Relaxed structures: Mo3TlTe3

Biaxial strain was applied to Mo3TlTe3 in the (10-10) plane. Positive strain is tensile. The atoms and the rest of the lattice relaxed, so that the only stress is the imposed one.

Mo3TlTe3 (P63/m), relaxed in PBEsol (VASP):
{"group": "P6_3/m", "cell": {"a": 9.422, "c": 4.562}, "sites": [["Mo", "6h", 0.0284, 0.1739, 0.75], ["Te", "6h", 0.0609, 0.37, 0.25], ["Tl", "2d", "1/3", "2/3", 0.75]]}

Mo3TlTe3 (P63/m), relaxed in LAK (VASP):
{"group": "P6_3/m", "cell": {"a": 9.992, "c": 4.662}, "sites": [["Mo", "6h", 0.0256, 0.165, 0.75], ["Te", "6h", 0.0553, 0.3554, 0.25], ["Tl", "2d", "1/3", "2/3", 0.75]]}

Mo3TlTe3 (P63/m), -0.5% biaxial strain in the (10-10) plane, relaxed in PBEsol (VASP):
{"group": "P2_1/m", "cell": {"a": 9.375, "b": 4.54, "c": 9.443, "beta": 119.75}, "sites": [["Mo", "2e", 0.0274, 0.25, 0.1731], ["Mo", "2e", 0.1465, 0.25, 0.972], ["Mo", "2e", 0.174, 0.75, 0.145], ["Te", "2e", 0.0593, 0.75, 0.3688], ["Te", "2e", 0.3114, 0.75, 0.9396], ["Te", "2e", 0.3704, 0.25, 0.3088], ["Tl", "2e", 0.3323, 0.25, 0.6654]]}

Mo3TlTe3 (P63/m), -1% biaxial strain in the (10-10) plane, relaxed in PBEsol (VASP):
{"group": "P2_1/m", "cell": {"a": 9.327, "b": 4.517, "c": 9.462, "beta": 119.47}, "sites": [["Mo", "2e", 0.0265, 0.25, 0.1724], ["Mo", "2e", 0.1475, 0.25, 0.9722], ["Mo", "2e", 0.1741, 0.75, 0.1444], ["Te", "2e", 0.0578, 0.75, 0.3676], ["Te", "2e", 0.3136, 0.75, 0.9399], ["Te", "2e", 0.3708, 0.25, 0.3084], ["Tl", "2e", 0.3314, 0.25, 0.664]]}

Mo3TlTe3 (P63/m), -1.5% biaxial strain in the (10-10) plane, relaxed in PBEsol (VASP):
{"group": "P2_1/m", "cell": {"a": 9.279, "b": 4.494, "c": 9.478, "beta": 119.15}, "sites": [["Mo", "2e", 0.0256, 0.25, 0.1717], ["Mo", "2e", 0.1484, 0.25, 0.9724], ["Mo", "2e", 0.1743, 0.75, 0.1438], ["Te", "2e", 0.0564, 0.75, 0.3666], ["Te", "2e", 0.3157, 0.75, 0.9398], ["Te", "2e", 0.3712, 0.25, 0.3078], ["Tl", "2e", 0.3305, 0.25, 0.6624]]}

Mo3TlTe3 (P63/m), -1.5% biaxial strain in the (10-10) plane, relaxed in LAK (VASP):
{"group": "P2_1/m", "cell": {"a": 9.841, "b": 4.591, "c": 10.04, "beta": 119.31}, "sites": [["Mo", "2e", 0.0269, 0.75, 0.8614], ["Mo", "2e", 0.14, 0.75, 0.1636], ["Mo", "2e", 0.167, 0.25, 0.0245], ["Te", "2e", 0.0578, 0.25, 0.7002], ["Te", "2e", 0.3019, 0.25, 0.3528], ["Te", "2e", 0.3602, 0.75, 0.0536], ["Tl", "2e", 0.3329, 0.75, 0.6632]]}

Mo3TlTe3 (P63/m), -1.5% biaxial strain in the (10-10) plane, other dimensions held, relaxed in PBEsol (VASP):
{"group": "P2_1/m", "cell": {"a": 9.281, "b": 4.494, "c": 9.387, "beta": 119.63}, "sites": [["Mo", "2e", 0.03, 0.75, 0.8544], ["Mo", "2e", 0.1466, 0.75, 0.1741], ["Mo", "2e", 0.1763, 0.25, 0.0284], ["Te", "2e", 0.0634, 0.25, 0.6894], ["Te", "2e", 0.3114, 0.25, 0.3713], ["Te", "2e", 0.376, 0.75, 0.0615], ["Tl", "2e", 0.3329, 0.75, 0.6645]]}
